Al5P2AsBi2 (C2)

This crystal was derived from B5P2AsSb2 (C2; itself made from BP by substitution) by replacing Sb by Bi, then replacing B by Al.

Method
Our DFT code relaxed the cell in r2SCAN, with our DFT code's soft PAW datasets, plane waves to 500 eV, Gaussian smearing of 0.02 eV. A copy was also relaxed with the hybrid HSE06 (our DFT code) and PBEsol (our DFT code).

Computing times, on virtual CPUs of a shared AMD EPYC server
Method | k-points | One run
r2SCAN (our DFT code) | 6×6×5 | 2.6 min on 1 CPU
PBEsol (our DFT code) | 6×6×5 | 82 s on 1 CPU
r2SCAN+SOC (our DFT code) | 6×6×5 | 2.8 min on 2 CPUs
PBE0 (our DFT code) | 3×3×2 | 81 s on 1 CPU
HSE06 (our DFT code) | 3×3×2 | 77 s on 1 CPU
One run is the wall time to compute the 10-atom cell from scratch, at fixed geometry with those k-points, plus any analysis of its bands, orbitals and charges, which differs between methods. Semilocal runs correct the energies, forces and stresses of PBE0 (our DFT code) and HSE06 (our DFT code) for a coarse k-mesh, and a single run's time leaves them out.

Spin-orbit coupling is left out of the properties listed below, though the crystal holds Bi. The formation energy's elemental references include orthorhombic P. The HSE06 k-mesh is coarse, which can put its gap about 0.05 eV off.

Structure
The crystal is monoclinic (C2). Its primitive cell in POSCAR format:
Al5P2AsBi2
1.0
6.5218 -2.9282 -0.0091
6.5218 2.9282 -0.0091
-6.5309 0 6.5585
Al P As Bi
5 2 1 2
Direct
0.3864 0.0056 0.7711
0.2595 0.7405 0
0.9944 0.6136 0.2289
0.7987 0.4376 0.423
0.5624 0.2013 0.577
0.6525 0.7547 0.3122
0.2453 0.3475 0.6878
0.4502 0.5498 0.5
0.8562 0.9555 0.1033
0.0445 0.1438 0.8967

Properties
Band gap (eV): r2SCAN gives 1.32, HSE06 gives 1.58, PBEsol gives 0.92
Formation energy (eV/atom): r2SCAN gives −0.372, HSE06 gives −0.378, PBEsol gives −0.232
Volume per atom (Å³): r2SCAN gives 25.02, HSE06 gives 24.93, PBEsol gives 24.85
Mean static permittivity: r2SCAN gives 12.3
Bulk modulus (GPa): PBEsol gives 64

In r2SCAN the gap is indirect; the valence edge is mainly Bi p and P p. PBE0 typically makes a semiconductor's gap 0.5 eV too wide. The hybrid PBE0 in our DFT code disagrees on the band gap, giving 2.23 eV. The cohesive energies that follow leave out zero-point motion and spin-orbit coupling. Auxiliary-field quantum Monte Carlo (AFQMC, in our DFT code with VASP) gives a cohesive energy of 3.70 ± 0.08 eV/atom at the r2SCAN geometry, while PBEsol gives 3.84, r2SCAN gives 3.59, Hartree-Fock gives 2.04 and the RPA on Hartree-Fock's orbitals gives 3.31.

Stability
At 0 K, r2SCAN finds no imaginary vibration at the zone centre.